IrAl7 (Cmmm)

This crystal was derived from CuAl7 (Cmmm; itself made from Al by substitution) by replacing Cu by Ir.

r2SCAN: meta-GGA DFT, gave the structure
HSE06: hybrid DFT, relaxed for itself
PBEsol: plane-wave DFT, relaxed for itself

Computing times, on virtual CPUs of a shared AMD EPYC server
Method | k-points | One run
r2SCAN | 9×9×7 | 33 s on 1 CPU
PBEsol | 9×9×7 | 29 s on 1 CPU
r2SCAN+D3(BJ)+SOC | 9×9×7 | 91 s on 6 CPUs
HISS | 7×7×6 | 61 s on 2 CPUs
HSE06 | 7×7×6 | 63 s on 2 CPUs
One run is the wall time to compute the 8-atom cell from scratch, at fixed geometry with those k-points, plus any analysis of its bands, orbitals and charges, which differs between methods.

The resistivity is only the part that phonons cause in a perfect, ordered crystal, by the Boltzmann equation with harmonic phonons and no thermal expansion. In tests, half of 74 compounds measured 1.1 to 2 times r2SCAN's value, or 1.2 to 2.1 times PBEsol's, in part from their defects. A quarter measured more, carbides often several times as much, and a few about a third less than was computed. Spin-orbit coupling is left out, and can matter with Ir: in tests with Ta, W, Re, Ir and Pt, leaving it out put the resistivity 4 to 36% low. The mean over directions is the inverse of the mean conductivity, and is near a polycrystal's value. HSE06 tends to make a metal's bands too wide and its moments too large, so a GGA is often nearer to measurement.

The crystal is orthorhombic (Cmmm). Its primitive cell in extended XYZ format, in Å:
8
Lattice="2.7379 -3.9053 0 2.7379 3.9053 0 0 0 5.6185" pbc="T T T"
Al 1.369 -1.953 1.373
Al 2.738 0 2.809
Al 0 0 2.809
Al 1.369 1.953 4.246
Al 1.369 -1.953 4.246
Al 2.738 0 0
Al 1.369 1.953 1.373
Ir 0 0 0

Formation energy (eV/atom): r2SCAN gives −0.255, HSE06 gives −0.268, PBEsol gives −0.226
Volume per atom (Å³): r2SCAN gives 15.02, HSE06 gives 15.14, PBEsol gives 15.09
Resistivity from phonons at 300 K (mean over directions), in μΩ cm: r2SCAN gives 14.10, PBEsol gives 15.56
Bulk modulus (GPa): PBEsol gives 119

It has no band gap in r2SCAN. It has none in HISS or HSE06 either.

At 0 K, r2SCAN finds no imaginary vibration in a supercell of 144 atoms.